Relaxed structures: ZnSiS3

In a sheet of ZnSiS3, every Zn atom was replaced by Mg, Mn or Cd. Each began in the structure of ZnSiS3, and the atoms and the in-plane lattice relaxed within its symmetry.

A sheet of MgSiS3, relaxed in rev-vdW-DF2 (VASP):
5
Lattice="3.449 0 0 -1.7245 2.9869 0 0 0 18.8431" pbc="T T F"
S 1.725 0.996 6.331
Mg 0 1.991 7.616
S 0 0 9.724
Si 1.725 0.996 11.115
S 0 1.991 12.358

A sheet of MnSiS3, held on the lattice of ZnSiS3, spin-polarized, relaxed in rev-vdW-DF2 (VASP):
5
Lattice="3.4782 0 0 -1.7391 3.0122 0 0 0 18.843" pbc="T T F"
S 1.739 1.004 6.728
Mn 0 2.008 7.911
S 0 0 9.327
Si 1.739 1.004 11
S 0 2.008 12.21
